Relaxed structures: LiB

Superlattices of LiB and CdB were built with (0001) interfaces. Each has n planes of Li and then n of Cd, and n was varied. Each stands free: its atoms and lattice relaxed, so the two kinds of layer share one in-plane lattice. The two pure crystals are given unstrained, in the same structure.

LiB (P63/mmc), unstable to distortion according to a learned potential, relaxed in PBEsol (VASP):
{"group": "P6_3/mmc", "cell": {"a": 3.986, "c": 3.107}, "sites": [["B", "2b", 0, 0, 0.25], ["Li", "2c", "1/3", "2/3", 0.25]]}

LiCdB2 (P-6m2), 3 + 3 superlattice, unstable to distortion according to a learned potential, relaxed in PBEsol (VASP) (doubtful):
{"group": "P-6m2", "cell": {"a": 4.143, "c": 9.762}, "sites": [["B", "1a", 0, 0, 0], ["B", "1b", 0, 0, 0.5], ["B", "2g", 0, 0, 0.1671], ["B", "2g", 0, 0, 0.3358], ["Cd", "1c", "1/3", "2/3", 0], ["Cd", "2i", "2/3", "1/3", 0.2195], ["Li", "1f", "2/3", "1/3", 0.5], ["Li", "2h", "1/3", "2/3", 0.3658]]}

LiCdB2 (P-3m1), 4 + 4 superlattice, unstable to distortion according to a learned potential, relaxed in PBEsol (VASP) (doubtful):
{"group": "P-3m1", "cell": {"a": 4.168, "c": 12.968}, "sites": [["B", "2c", 0, 0, 0.062], ["B", "2c", 0, 0, 0.1877], ["B", "2c", 0, 0, 0.3147], ["B", "2c", 0, 0, 0.4389], ["Cd", "2d", "1/3", "2/3", 0.2389], ["Cd", "2d", "1/3", "2/3", 0.916], ["Li", "2d", "1/3", "2/3", 0.4513], ["Li", "2d", "1/3", "2/3", 0.654]]}

CdB (P63/mmc), unstable to distortion according to a learned potential, relaxed in PBEsol (VASP):
{"group": "P6_3/mmc", "cell": {"a": 4.617, "c": 3.211}, "sites": [["B", "2b", 0, 0, 0.25], ["Cd", "2c", "1/3", "2/3", 0.25]]}
